Relaxed structures from a DFT study of interstitial Si in CdSe (P63mc)

They can include metastable forms and reference structures, such as a clean host or a free molecule. Learned potentials proposed many of the starting structures, and made any amorphous part.

A periodic cell (Cd24Se24Si), relaxed in r2SCAN+rVV10:
49
Lattice="8.6326 0 -7.0431 -4.3163 7.476 -7.0431 4.3163 7.476 7.0431" pbc="T T T"
Si 5.455 8.114 -10.135
Se 2.129 8.675 -7.985
Se 4.233 4.938 -7.871
Se 6.398 8.676 -7.752
Cd 8.507 2.514 -7.088
Cd 2.08 6.218 -7.049
Cd 6.381 6.174 -6.972
Cd 8.56 9.96 -6.994
Cd 4.213 9.908 -6.944
Se 0.86 10.464 -4.789
Se 8.457 2.532 -4.471
Se 4.234 2.515 -4.362
Se -2.31 6.014 -4.429
Se 2.069 6.254 -4.403
Se 8.614 9.883 -4.368
Se 6.429 13.68 -4.397
Se 6.427 6.195 -4.35
Se 4.425 9.974 -4.326
Cd -1.185 9.233 -3.979
Cd 6.396 1.225 -3.57
Cd 8.563 4.941 -3.451
Cd -0.074 4.974 -3.537
Cd 4.236 5.012 -3.544
Cd 6.5 8.653 -3.466
Cd 10.772 8.692 -3.488
Cd 8.489 12.337 -3.459
Cd 4.267 12.468 -3.506
Cd 2.119 1.319 -3.415
Cd 2.319 8.683 -3.44
Se -0.091 4.996 -0.896
Se 4.218 5.054 -0.91
Se 10.695 8.678 -0.856
Se -0.097 12.43 -0.891
Se 4.249 12.432 -0.863
Se 2.085 1.24 -0.775
Se 8.534 4.918 -0.819
Se 2.087 8.712 -0.836
Se 6.404 8.682 -0.834
Cd 4.3 2.524 -0.218
Cd 2.046 6.214 0.038
Cd 10.693 6.184 0.012
Cd 4.26 9.945 0.032
Cd 8.542 9.928 0.048
Cd 2.075 13.645 -0.01
Cd 6.395 6.198 0.056
Se 2.086 6.194 2.677
Se 6.502 6.359 2.688
Se 4.277 9.944 2.675
Cd 4.324 5.144 3.54

A periodic cell (Cd24Se24Si, charge +1, atomic moments summing to 0.5 μB), relaxed in r2SCAN+rVV10:
49
Lattice="8.6326 0 -7.0431 -4.3163 7.476 -7.0431 4.3163 7.476 7.0431" pbc="T T T"
Cd 4.327 4.984 -10.526
Cd 2.177 8.73 -10.544
Se 4.281 4.92 -7.892
Se 2.123 8.726 -7.904
Se 6.52 8.754 -7.935
Cd 2.127 6.215 -7.08
Cd 6.409 6.257 -7.079
Cd 4.323 9.949 -7.095
Cd 8.606 2.487 -7.024
Cd 6.466 13.687 -7.017
Si 4.351 7.502 -5.126
Se 4.332 2.499 -4.36
Se 8.651 2.482 -4.382
Se 2.085 6.196 -4.354
Se -2.184 6.253 -4.388
Se 0.029 9.996 -4.402
Se 4.352 10.031 -4.35
Se 8.674 9.986 -4.393
Se 6.506 13.715 -4.377
Se 6.529 6.242 -4.329
Cd 2.165 1.274 -3.494
Cd -0.132 4.92 -3.466
Cd -2.115 8.742 -3.531
Cd 10.8 8.719 -3.472
Cd 4.315 12.618 -3.474
Cd 4.312 4.94 -3.428
Cd 8.762 4.916 -3.447
Cd 2.111 8.758 -3.42
Cd 6.591 8.809 -3.374
Se 2.122 1.245 -0.858
Se -0.018 12.462 -0.869
Se 4.275 12.458 -0.851
Se -0.061 4.981 -0.837
Se 4.266 4.976 -0.826
Se 8.605 4.984 -0.828
Se 2.167 8.705 -0.821
Se 6.456 8.702 -0.788
Se 10.78 8.696 -0.843
Cd 4.276 2.471 0
Cd 2.101 6.208 0.017
Cd 6.427 6.193 0.026
Cd 8.639 9.921 0.049
Cd 0.023 9.989 0.007
Cd 4.305 9.98 0.03
Cd 2.117 13.714 0.015
Se 2.164 6.251 2.656
Se 6.458 6.266 2.66
Se 4.311 9.954 2.664
Cd 4.318 5.003 3.539

A periodic cell (Cd24Se24Si, charge +1, atomic moments summing to 0.5 μB), relaxed in r2SCAN+rVV10:
49
Lattice="8.6326 0 -7.0431 -4.3163 7.476 -7.0431 4.3163 7.476 7.0431" pbc="T T T"
Cd 2.218 8.701 -10.533
Se 6.927 8.625 -8.227
Se 4.243 4.938 -7.898
Se 2.197 8.679 -7.789
Cd 4.916 10.193 -7.68
Cd 1.967 6.024 -7.088
Cd 6.36 6.302 -7.068
Cd 4.371 2.452 -6.984
Cd 8.648 2.481 -6.988
Si 4.029 8.25 -6.134
Se -2.191 6.143 -4.457
Se 0.069 10.028 -4.482
Se 2.019 6.168 -4.408
Se 6.452 6.251 -4.412
Se 4.165 9.93 -4.405
Se 8.581 9.945 -4.384
Se 6.487 13.701 -4.383
Se 4.364 2.465 -4.337
Se 8.666 2.512 -4.325
Cd -2.059 8.668 -3.806
Cd 4.253 12.555 -3.655
Cd 4.261 5.008 -3.622
Cd 8.642 5.061 -3.6
Cd 2.153 1.281 -3.51
Cd 6.417 8.725 -3.494
Cd 10.777 8.733 -3.538
Cd 8.627 12.417 -3.488
Cd -0.078 4.929 -3.424
Cd 1.997 8.625 -3.392
Se 4.253 4.96 -0.971
Se 4.182 12.338 -1.018
Se 2.15 1.219 -0.862
Se 8.614 5.163 -0.93
Se 6.534 8.702 -0.869
Se 10.828 8.751 -0.892
Se -0.057 12.442 -0.879
Se -0.106 4.958 -0.802
Se 2.252 8.643 -0.811
Cd 4.296 2.506 -0.058
Cd 2.099 6.135 -0.013
Cd 6.334 6.213 -0.016
Cd 10.819 6.303 0.018
Cd 4.394 9.912 0.019
Cd 2.118 13.666 -0.048
Cd 0.182 9.999 0.052
Se 2.179 6.253 2.621
Se 6.399 6.28 2.613
Se 4.309 9.965 2.647
Cd 4.287 4.989 3.538

A periodic cell (Cd24Se24Si, charge +4), relaxed in r2SCAN+rVV10:
49
Lattice="8.6326 0 -7.0431 -4.3163 7.476 -7.0431 4.3163 7.476 7.0431" pbc="T T T"
Cd 2.241 8.636 -10.475
Cd 6.428 11.37 -9.541
Se 6.473 8.637 -8.29
Se 4.259 4.912 -7.984
Se 2.07 8.582 -7.864
Cd 6.418 6.05 -7.132
Cd 4.185 9.841 -7.1
Cd 2.101 6.074 -7.042
Cd -0.1 9.797 -7.016
Se 6.215 6.392 -4.533
Se 8.667 9.895 -4.477
Se 4.206 9.982 -4.493
Se 4.518 2.502 -4.401
Se 2.146 6.144 -4.41
Se 6.535 13.666 -4.374
Se -2.104 6.323 -4.346
Se 8.992 2.275 -4.24
Se -0.294 9.733 -4.245
Cd 2.293 1.336 -3.618
Si -2.134 8.484 -3.592
Cd 6.396 8.868 -3.568
Cd 8.635 12.355 -3.551
Cd 8.379 5.586 -3.506
Cd 2.174 8.592 -3.534
Cd 4.406 12.405 -3.477
Cd 0.096 4.885 -3.407
Cd 4.265 4.926 -3.447
Se 2.108 1.154 -0.964
Se 6.527 8.694 -0.95
Se 8.702 4.903 -0.95
Se 2.239 8.587 -0.911
Se 10.811 8.725 -0.851
Se -0.084 12.348 -0.898
Se 4.254 12.327 -0.863
Se 4.348 4.817 -0.813
Se 0.012 4.9 -0.779
Cd 6.409 6.234 -0.106
Cd 2.193 13.679 -0.059
Cd 0.045 2.397 0.032
Cd 2.21 6.12 -0.033
Cd 0.143 9.811 -0.044
Cd 4.363 9.845 0.019
Cd 8.639 9.938 0.02
Cd 10.771 6.318 0.089
Se 6.709 6.303 2.517
Se 4.344 9.932 2.648
Se 2.198 6.144 2.676
Cd 4.611 5.336 3.55
Cd 2.209 8.713 3.559

A periodic cell (Cd24Se24Si, charge +4), relaxed in HSE06:
49
Lattice="8.6326 0 -7.0431 -4.3163 7.476 -7.0431 4.3163 7.476 7.0431" pbc="T T T"
Se 2.316 8.587 -8.055
Se 6.482 8.603 -7.993
Se 4.246 4.893 -7.938
Si 8.433 2.34 -7.117
Cd 6.35 6.133 -7.05
Cd 0.399 9.912 -7.12
Cd 4.398 9.941 -7.086
Cd 6.397 13.585 -7.081
Cd 2.129 6.133 -6.999
Cd 8.516 9.948 -7.002
Se 8.607 2.451 -4.785
Se -0.14 9.994 -4.511
Se 4.286 9.989 -4.467
Se 6.458 13.629 -4.474
Se 2.02 6.196 -4.358
Se 6.321 6.234 -4.432
Se 8.571 9.859 -4.386
Se 4.244 2.472 -4.31
Se -2.199 6.073 -4.339
Cd 6.35 1.113 -3.629
Cd 4.195 4.987 -3.553
Cd 8.434 5.045 -3.588
Cd -2.157 8.522 -3.554
Cd 2.194 8.69 -3.65
Cd -0.044 4.823 -3.489
Cd 6.381 8.708 -3.503
Cd 8.549 12.347 -3.53
Cd 4.302 12.453 -3.527
Cd 0.096 12.474 -3.445
Se 8.558 4.939 -0.982
Se 2.097 8.95 -1.021
Se 6.419 8.679 -0.873
Se -0.065 12.423 -0.867
Se 4.234 12.582 -0.902
Se 4.203 4.945 -0.841
Se 10.858 8.772 -0.809
Se 1.785 1.357 -0.739
Se -0.033 4.547 -0.715
Cd 4.326 10.093 -0.103
Cd 6.455 6.207 0.021
Cd 2.467 6.741 0.074
Cd 8.477 9.973 0.104
Cd 2.046 13.633 0.09
Cd 2.261 3.852 1.034
Se 2.126 6.141 2.629
Se 4.283 9.895 2.556
Se 6.472 6.238 2.65
Cd 6.383 8.703 3.525
Cd 2.147 8.789 3.49

A periodic cell (Cd24Se24Si, charge +3, net moment 1 μB), relaxed in HSE06:
49
Lattice="8.6326 0 -7.0431 -4.3163 7.476 -7.0431 4.3163 7.476 7.0431" pbc="T T T"
Si 4.325 7.492 -12.208
Se 4.308 4.952 -7.854
Se 2.128 8.721 -7.854
Se 6.494 8.731 -7.865
Cd 2.165 6.226 -7.062
Cd 6.447 6.237 -7.068
Cd 4.312 9.935 -7.074
Se 8.639 2.225 -4.451
Se -2.395 6.388 -4.455
Se 6.735 13.859 -4.463
Se 4.232 2.56 -4.431
Se 6.435 6.205 -4.439
Se 2.136 6.298 -4.434
Se 8.647 9.871 -4.43
Se 0.119 10.041 -4.427
Se 4.39 9.961 -4.444
Cd 2.129 1.282 -3.517
Cd 4.268 5.034 -3.516
Cd 6.489 8.677 -3.509
Cd 2.233 8.76 -3.508
Cd 6.223 1.396 -3.351
Cd 0.3 4.818 -3.424
Cd 8.624 5.303 -3.44
Cd -1.885 8.882 -3.363
Cd 8.641 12.181 -3.355
Cd 4.022 12.289 -3.429
Se 2.16 1.259 -0.88
Se 8.582 4.943 -0.879
Se -0.016 5.023 -0.868
Se 4.294 4.984 -0.898
Se 2.169 8.718 -0.892
Se 6.471 8.699 -0.892
Se 10.768 8.7 -0.884
Se 0.011 12.443 -0.881
Se 4.354 12.425 -0.871
Cd -0.024 2.523 -0.194
Cd 10.75 6.178 -0.196
Cd 2.201 13.691 -0.192
Cd 4.284 2.529 -0.008
Cd 2.176 6.246 -0.027
Cd 6.426 6.227 -0.033
Cd 4.324 9.915 -0.02
Cd 8.61 9.912 -0.014
Cd 0.048 9.964 -0.014
Se 2.195 6.183 2.615
Se 6.5 6.295 2.61
Se 4.272 9.953 2.621
Cd 4.374 5.029 3.527
Cd 2.165 8.662 3.522

A periodic cell (Cd24Se24Si, charge +2), relaxed in HSE06:
49
Lattice="8.6326 0 -7.0431 -4.3163 7.476 -7.0431 4.3163 7.476 7.0431" pbc="T T T"
Si 4.306 7.469 -12.589
Se 4.321 4.951 -7.872
Se 2.123 8.706 -7.879
Se 6.478 8.745 -7.889
Cd 2.186 6.224 -7.026
Cd 6.43 6.263 -7.03
Cd 4.293 9.917 -7.032
Se 8.642 2.347 -4.471
Se -2.287 6.326 -4.461
Se 6.636 13.787 -4.464
Se 4.276 2.535 -4.393
Se 6.452 6.212 -4.403
Se 2.135 6.288 -4.401
Se 8.657 9.904 -4.392
Se 0.083 10.016 -4.394
Se 4.386 9.979 -4.406
Cd 2.144 1.289 -3.492
Cd 0.048 4.986 -3.537
Cd 4.275 5.021 -3.503
Cd 8.609 5.025 -3.542
Cd 6.5 8.689 -3.488
Cd 10.803 8.665 -3.498
Cd 2.226 8.765 -3.49
Cd 4.285 12.432 -3.534
Cd 0.058 12.486 -3.49
Cd 6.347 1.339 -3.417
Cd -1.997 8.827 -3.43
Cd 8.661 12.293 -3.41
Se 8.519 4.904 -0.918
Se 4.279 4.977 -0.871
Se -0.029 5.101 -0.914
Se 2.169 8.73 -0.86
Se 6.478 8.695 -0.859
Se 4.411 12.401 -0.912
Se 2.13 1.248 -0.834
Se 10.795 8.681 -0.835
Se 0.005 12.463 -0.832
Cd -0.029 2.637 -0.182
Cd 10.657 6.118 -0.179
Cd 2.283 13.644 -0.176
Cd 4.291 2.508 0.014
Cd 6.412 6.223 0.014
Cd 2.17 6.253 0.02
Cd 4.33 9.919 0.028
Cd 8.624 9.921 0.015
Cd 0.025 9.959 0.015
Se 2.173 6.172 2.665
Se 6.517 6.277 2.66
Se 4.285 9.987 2.672

A periodic cell (Cd24Se24Si, charge +1, net moment 1 μB), relaxed in HSE06:
49
Lattice="8.6326 0 -7.0431 -4.3163 7.476 -7.0431 4.3163 7.476 7.0431" pbc="T T T"
Cd 4.332 4.971 -10.513
Se 2.094 8.848 -8.047
Se 6.469 8.742 -7.895
Se 4.293 5.031 -7.775
Cd 6.546 6.253 -7.063
Cd 2.088 6.442 -7.083
Cd 4.276 9.977 -7.101
Cd -0.1 9.907 -7.014
Cd 8.639 9.943 -6.981
Cd 6.546 13.59 -7.012
Si 3.067 3.533 -6.256
Se 6.528 6.199 -4.451
Se 4.257 10.045 -4.465
Se 8.712 2.544 -4.419
Se 4.365 2.681 -4.414
Se -2.166 6.243 -4.352
Se 2.199 6.337 -4.421
Se 0.03 9.994 -4.389
Se 6.511 13.708 -4.374
Se 8.671 9.951 -4.305
Cd 6.397 8.725 -3.799
Cd 6.582 1.269 -3.643
Cd 0.06 5.041 -3.594
Cd 2.226 1.334 -3.499
Cd 8.677 5.022 -3.497
Cd -2.103 8.746 -3.501
Cd 4.318 12.501 -3.517
Cd 4.353 5.18 -3.406
Cd 2.168 8.782 -3.437
Se 6.079 8.338 -1.189
Se 2.098 1.198 -0.877
Se 0.012 5.008 -0.948
Se 8.647 5.007 -0.869
Se 10.928 8.584 -0.945
Se 0.041 12.394 -0.882
Se 4.334 12.508 -0.877
Se 4.222 4.91 -0.826
Se 2.184 8.774 -0.812
Cd 8.48 9.178 -0.743
Cd 0.016 2.573 -0.002
Cd 2.128 6.276 -0.013
Cd 4.417 10.025 -0.001
Cd 2.14 13.669 0.041
Cd 6.414 6.024 0.064
Se 2.196 6.208 2.623
Se 4.384 10.013 2.631
Se 6.507 6.313 2.661
Cd 2.278 8.679 3.438
Cd 4.369 5.011 3.515

A periodic cell (Cd24Se24Si), relaxed in HSE06:
49
Lattice="8.6326 0 -7.0431 -4.3163 7.476 -7.0431 4.3163 7.476 7.0431" pbc="T T T"
Cd 4.369 5.18 -10.542
Cd 2.195 8.776 -10.5
Se 6.479 8.703 -7.968
Se 4.35 5.044 -7.894
Se 2.245 8.689 -7.859
Cd 4.357 2.56 -7.094
Cd 8.555 9.977 -7.087
Cd 2.166 6.221 -6.952
Cd -2.077 6.326 -6.965
Cd 6.522 6.266 -6.994
Cd 4.386 9.875 -6.921
Cd 6.399 13.545 -6.942
Cd 0.275 10.057 -6.748
Se 8.663 2.456 -4.457
Se 4.444 2.618 -4.463
Se 6.556 6.327 -4.351
Se 8.405 10.171 -4.44
Se 2.147 6.277 -4.299
Se -2.083 6.358 -4.33
Se 4.291 9.957 -4.29
Se 6.426 13.755 -4.32
Cd 10.326 8.518 -4.175
Se 0.091 10.355 -4.177
Cd -1.989 8.908 -3.591
Cd 8.619 4.911 -3.486
Cd -0.017 4.993 -3.453
Cd 4.385 5.092 -3.536
Cd 2.426 1.3 -3.446
Cd 2.048 8.808 -3.441
Cd 4.331 12.418 -3.359
Cd 6.431 8.765 -3.344
Se 10.035 8.225 -1.416
Se 4.442 4.963 -0.907
Se 2.59 1.289 -0.81
Se 8.587 4.842 -0.842
Se 0.009 4.995 -0.839
Se 2.133 8.711 -0.749
Se 6.424 8.75 -0.709
Se 4.339 12.381 -0.706
Se 0.051 12.515 -0.669
Cd 2.246 6.14 -0.178
Cd 0.241 2.481 -0.039
Cd 6.528 6.231 0.062
Cd 4.264 9.906 0.21
Se 2.116 6.028 2.458
Se 6.606 6.313 2.703
Se 4.208 9.856 3.006
Cd 4.296 6.09 3.95
Si 3.72 8.417 5.167

A periodic cell (Cd24Se24Si, charge +4), relaxed in DD-RSH-CAM:
49
Lattice="8.6326 0 -7.0431 -4.3163 7.476 -7.0431 4.3163 7.476 7.0431" pbc="T T T"
Se 2.328 8.582 -8.06
Se 6.485 8.6 -7.995
Se 4.249 4.891 -7.937
Si 8.433 2.343 -7.117
Cd 6.356 6.131 -7.052
Cd 0.4 9.898 -7.13
Cd 4.402 9.941 -7.086
Cd 6.396 13.59 -7.083
Cd 2.132 6.133 -6.997
Cd 8.515 9.951 -7.002
Se 8.606 2.451 -4.796
Se -0.143 9.994 -4.519
Se 4.283 9.989 -4.466
Se 6.458 13.631 -4.476
Se 2.018 6.196 -4.355
Se 6.319 6.233 -4.433
Se 8.574 9.856 -4.384
Se 4.245 2.472 -4.306
Se -2.198 6.072 -4.337
Cd 2.186 8.694 -3.654
Cd 6.356 1.116 -3.633
Cd 8.432 5.041 -3.591
Cd -2.162 8.524 -3.557
Cd -0.044 4.822 -3.485
Cd 4.193 4.988 -3.545
Cd 6.38 8.708 -3.504
Cd 8.548 12.346 -3.53
Cd 4.302 12.453 -3.528
Cd 0.096 12.472 -3.444
Se 8.558 4.939 -0.985
Se 2.094 8.962 -1.027
Se 6.42 8.677 -0.871
Se -0.065 12.426 -0.865
Se 4.232 12.59 -0.901
Se 4.191 4.937 -0.829
Se 10.868 8.778 -0.805
Se 1.782 1.368 -0.731
Se -0.026 4.543 -0.708
Cd 4.326 10.097 -0.103
Cd 6.451 6.202 0.019
Cd 2.458 6.747 0.067
Cd 8.482 9.97 0.105
Cd 2.044 13.64 0.092
Cd 2.259 3.85 1.039
Se 2.125 6.136 2.625
Se 6.471 6.24 2.65
Se 4.281 9.892 2.556
Cd 6.383 8.704 3.53
Cd 2.147 8.781 3.493

A periodic cell (Cd24Se24Si, charge +3, net moment 1 μB), relaxed in DD-RSH-CAM:
49
Lattice="8.6326 0 -7.0431 -4.3163 7.476 -7.0431 4.3163 7.476 7.0431" pbc="T T T"
Si 4.325 7.492 -12.207
Se 4.309 4.952 -7.852
Se 2.128 8.72 -7.853
Se 6.494 8.731 -7.864
Cd 2.166 6.226 -7.06
Cd 6.447 6.238 -7.067
Cd 4.311 9.935 -7.072
Se 8.639 2.216 -4.452
Se -2.403 6.392 -4.455
Se 6.742 13.864 -4.463
Se 4.229 2.562 -4.43
Se 6.437 6.202 -4.438
Se 2.132 6.298 -4.433
Se 8.647 9.868 -4.43
Se 0.121 10.043 -4.426
Se 4.393 9.964 -4.444
Cd 2.127 1.282 -3.516
Cd 4.267 5.036 -3.518
Cd 6.487 8.675 -3.511
Cd 2.235 8.759 -3.51
Cd 6.221 1.397 -3.35
Cd 0.282 4.829 -3.431
Cd 8.622 5.283 -3.447
Cd -1.884 8.883 -3.362
Cd 8.641 12.179 -3.354
Cd 4.04 12.298 -3.436
Se 2.157 1.258 -0.876
Se 8.579 4.94 -0.883
Se -0.017 5.029 -0.871
Se 4.293 4.984 -0.9
Se 2.169 8.719 -0.893
Se 6.472 8.698 -0.893
Se 10.77 8.699 -0.881
Se 0.011 12.446 -0.878
Se 4.36 12.424 -0.874
Cd -0.024 2.529 -0.194
Cd 10.746 6.175 -0.195
Cd 2.207 13.688 -0.191
Cd 4.285 2.528 -0.007
Cd 2.176 6.247 -0.026
Cd 6.426 6.227 -0.033
Cd 4.325 9.915 -0.02
Cd 8.61 9.912 -0.013
Cd 0.048 9.964 -0.014
Se 2.192 6.179 2.616
Se 6.505 6.295 2.611
Se 4.269 9.957 2.623
Cd 4.374 5.031 3.528
Cd 2.166 8.66 3.522

A periodic cell (Cd24Se24Si, charge +2), relaxed in DD-RSH-CAM:
49
Lattice="8.6326 0 -7.0431 -4.3163 7.476 -7.0431 4.3163 7.476 7.0431" pbc="T T T"
Si 4.307 7.469 -12.594
Se 4.323 4.95 -7.87
Se 2.122 8.705 -7.877
Se 6.478 8.746 -7.888
Cd 2.187 6.223 -7.025
Cd 6.431 6.264 -7.029
Cd 4.292 9.917 -7.03
Se 8.642 2.334 -4.475
Se -2.297 6.332 -4.466
Se 6.645 13.793 -4.468
Se 4.273 2.536 -4.393
Se 6.454 6.208 -4.402
Se 2.132 6.287 -4.399
Se 8.658 9.901 -4.391
Se 0.086 10.018 -4.394
Se 4.387 9.982 -4.405
Cd 2.141 1.289 -3.49
Cd 0.038 4.993 -3.542
Cd 4.274 5.022 -3.504
Cd 8.608 5.013 -3.547
Cd 6.499 8.687 -3.489
Cd 10.803 8.663 -3.495
Cd 2.227 8.764 -3.491
Cd 4.296 12.438 -3.539
Cd 0.059 12.488 -3.488
Cd 6.344 1.341 -3.415
Cd -1.995 8.828 -3.428
Cd 8.66 12.29 -3.409
Se 8.512 4.9 -0.922
Se 4.278 4.977 -0.871
Se -0.029 5.108 -0.918
Se 2.169 8.731 -0.86
Se 6.479 8.695 -0.859
Se 4.417 12.398 -0.917
Se 2.127 1.246 -0.83
Se 10.799 8.679 -0.83
Se 0.006 12.468 -0.827
Cd -0.028 2.643 -0.185
Cd 10.652 6.115 -0.182
Cd 2.289 13.641 -0.179
Cd 4.29 2.508 0.014
Cd 6.411 6.222 0.016
Cd 2.17 6.255 0.021
Cd 4.331 9.919 0.029
Cd 8.625 9.92 0.015
Cd 0.026 9.96 0.015
Se 2.172 6.17 2.668
Se 6.52 6.277 2.663
Se 4.283 9.99 2.675

A periodic cell (Cd24Se24Si, charge +1, net moment 1 μB), relaxed in DD-RSH-CAM:
49
Lattice="8.6326 0 -7.0431 -4.3163 7.476 -7.0431 4.3163 7.476 7.0431" pbc="T T T"
Cd 4.331 4.971 -10.507
Se 2.093 8.851 -8.053
Se 6.468 8.741 -7.893
Se 4.291 5.017 -7.768
Cd 6.543 6.249 -7.066
Cd 2.09 6.446 -7.084
Cd 4.276 9.979 -7.103
Cd -0.1 9.905 -7.013
Cd 8.639 9.943 -6.976
Cd 6.549 13.591 -7.011
Si 3.057 3.536 -6.252
Se 6.529 6.196 -4.454
Se 4.255 10.047 -4.467
Se 8.712 2.543 -4.418
Se 4.365 2.686 -4.427
Se -2.168 6.242 -4.35
Se 2.201 6.337 -4.422
Se 0.031 9.993 -4.388
Se 6.512 13.708 -4.372
Se 8.672 9.95 -4.295
Cd 6.394 8.723 -3.803
Cd 6.578 1.272 -3.649
Cd 0.06 5.042 -3.596
Cd 2.23 1.335 -3.498
Cd 8.677 5.02 -3.497
Cd -2.103 8.746 -3.5
Cd 4.318 12.503 -3.516
Cd 4.355 5.182 -3.404
Cd 2.169 8.783 -3.435
Se 6.077 8.336 -1.192
Se 2.097 1.197 -0.877
Se 0.013 5.009 -0.95
Se 8.648 5.011 -0.867
Se 10.933 8.585 -0.944
Se 0.043 12.391 -0.882
Se 4.337 12.509 -0.875
Se 4.219 4.906 -0.824
Se 2.183 8.775 -0.809
Cd 8.482 9.178 -0.755
Cd 0.017 2.573 -0.002
Cd 2.128 6.276 -0.013
Cd 4.415 10.024 -0.003
Cd 2.14 13.668 0.042
Cd 6.411 6.023 0.064
Se 2.196 6.207 2.623
Se 4.389 10.013 2.631
Se 6.508 6.317 2.662
Cd 2.282 8.679 3.438
Cd 4.369 5.012 3.515

A periodic cell (Cd24Se24Si), relaxed in DD-RSH-CAM:
49
Lattice="8.6326 0 -7.0431 -4.3163 7.476 -7.0431 4.3163 7.476 7.0431" pbc="T T T"
Cd 4.368 5.181 -10.544
Cd 2.192 8.776 -10.496
Se 6.478 8.701 -7.972
Se 4.35 5.043 -7.895
Se 2.243 8.688 -7.855
Cd 4.36 2.558 -7.097
Cd 8.552 9.98 -7.091
Cd 2.166 6.221 -6.951
Cd -2.075 6.326 -6.964
Cd 6.52 6.266 -6.993
Cd 4.386 9.873 -6.92
Cd 6.396 13.548 -6.942
Cd 0.274 10.061 -6.745
Se 8.661 2.454 -4.45
Se 4.444 2.619 -4.466
Se 6.557 6.329 -4.35
Se 8.403 10.174 -4.443
Se 2.146 6.28 -4.297
Se -2.081 6.36 -4.329
Se 4.29 9.955 -4.288
Se 6.423 13.757 -4.319
Cd 10.325 8.514 -4.186
Se 0.092 10.364 -4.171
Cd -1.988 8.912 -3.592
Cd 2.423 1.302 -3.45
Cd 8.62 4.912 -3.484
Cd -0.018 4.991 -3.456
Cd 4.386 5.093 -3.538
Cd 2.047 8.81 -3.435
Cd 4.33 12.417 -3.358
Cd 6.432 8.767 -3.342
Se 10.042 8.226 -1.428
Se 4.446 4.962 -0.91
Se 2.591 1.29 -0.811
Se 8.587 4.839 -0.84
Se 0.006 4.998 -0.842
Se 2.134 8.712 -0.741
Se 6.424 8.752 -0.706
Se 4.339 12.378 -0.704
Se 0.051 12.519 -0.667
Cd 2.248 6.138 -0.182
Cd 0.251 2.49 -0.031
Cd 6.53 6.232 0.061
Cd 4.265 9.907 0.219
Se 2.114 6.019 2.451
Se 6.609 6.312 2.702
Se 4.202 9.85 3.012
Cd 4.295 6.069 3.94
Si 3.723 8.413 5.166

A periodic cell (Cd24Se24Si, charge +4), relaxed in HSE06:
49
Lattice="8.6326 0 -7.0431 -4.3163 7.476 -7.0431 4.3163 7.476 7.0431" pbc="T T T"
Si 6.25 8.849 -10.639
Cd 4.213 5.073 -10.547
Cd 2.038 8.699 -10.471
Se 6.393 8.743 -8.306
Se 4.158 4.957 -7.936
Se 2.069 8.726 -7.835
Cd 8.587 2.433 -7.105
Cd 6.272 6.146 -7.079
Cd 2.036 6.219 -7.071
Cd 4.164 10.076 -7.134
Cd 8.595 10.141 -7.083
Cd -2.237 6.368 -7.023
Se 6.409 6.264 -4.471
Se 4.553 10.12 -4.534
Se 8.699 10.091 -4.478
Se 4.291 2.516 -4.399
Se 2.08 6.262 -4.359
Se 6.414 13.767 -4.4
Se 8.685 2.432 -4.343
Se -2.202 6.636 -4.251
Se -0.395 9.8 -4.237
Cd 6.63 8.749 -3.569
Cd 0.206 4.564 -3.506
Cd 4.311 4.968 -3.476
Cd 8.559 5.07 -3.523
Cd 2.795 8.661 -3.506
Cd 10.701 8.701 -3.482
Cd 4.28 12.566 -3.453
Cd 0.127 7.444 -2.514
Se 2.095 1.304 -0.959
Se 2.018 8.671 -0.963
Se 8.599 5.042 -0.918
Se -0.067 5.084 -0.922
Se 6.415 8.675 -0.947
Se 10.706 8.795 -0.863
Se 4.296 4.945 -0.844
Se 4.17 12.483 -0.817
Se -0.061 12.584 -0.832
Cd 4.344 9.989 -0.099
Cd 4.199 2.47 0.024
Cd 6.436 6.219 0.008
Cd 10.7 6.308 0.011
Cd 8.513 9.951 0.011
Cd 2.21 6.169 0.081
Se 4.265 9.751 2.521
Se 6.386 6.103 2.636
Se 2.091 6.229 2.657
Cd 6.504 8.61 3.428
Cd 4.204 5.016 3.601

A periodic cell (Cd24Se24Si, charge +4), relaxed in DD-RSH-CAM:
49
Lattice="8.6326 0 -7.0431 -4.3163 7.476 -7.0431 4.3163 7.476 7.0431" pbc="T T T"
Si 6.255 8.847 -10.639
Cd 4.215 5.075 -10.546
Cd 2.042 8.704 -10.468
Se 6.396 8.743 -8.313
Se 4.155 4.959 -7.935
Se 2.074 8.727 -7.83
Cd 8.591 2.446 -7.105
Cd 2.034 6.22 -7.062
Cd 6.271 6.15 -7.08
Cd 4.176 10.075 -7.136
Cd 8.593 10.139 -7.085
Cd -2.238 6.369 -7.023
Se 6.405 6.264 -4.471
Se 4.563 10.122 -4.537
Se 8.706 10.094 -4.48
Se 4.292 2.517 -4.397
Se 2.064 6.265 -4.35
Se 6.416 13.77 -4.398
Se 8.697 2.424 -4.341
Se -2.198 6.64 -4.246
Se -0.394 9.793 -4.233
Cd 6.635 8.75 -3.567
Cd 0.184 4.555 -3.523
Cd 4.302 4.972 -3.478
Cd 8.554 5.065 -3.523
Cd 2.79 8.673 -3.523
Cd 10.7 8.693 -3.478
Cd 4.285 12.569 -3.448
Cd 0.125 7.439 -2.509
Se 2.096 1.306 -0.959
Se 2.016 8.675 -0.972
Se 8.601 5.041 -0.919
Se -0.069 5.086 -0.931
Se 6.415 8.675 -0.946
Se 10.709 8.8 -0.859
Se 4.296 4.945 -0.844
Se 4.169 12.48 -0.81
Se -0.062 12.585 -0.83
Cd 4.333 9.979 -0.105
Cd 4.202 2.471 0.026
Cd 6.438 6.218 0.008
Cd 10.7 6.31 0.012
Cd 8.512 9.952 0.012
Cd 2.208 6.175 0.08
Se 4.264 9.735 2.515
Se 6.387 6.093 2.637
Se 2.087 6.222 2.657
Cd 6.507 8.604 3.43
Cd 4.202 5.009 3.601
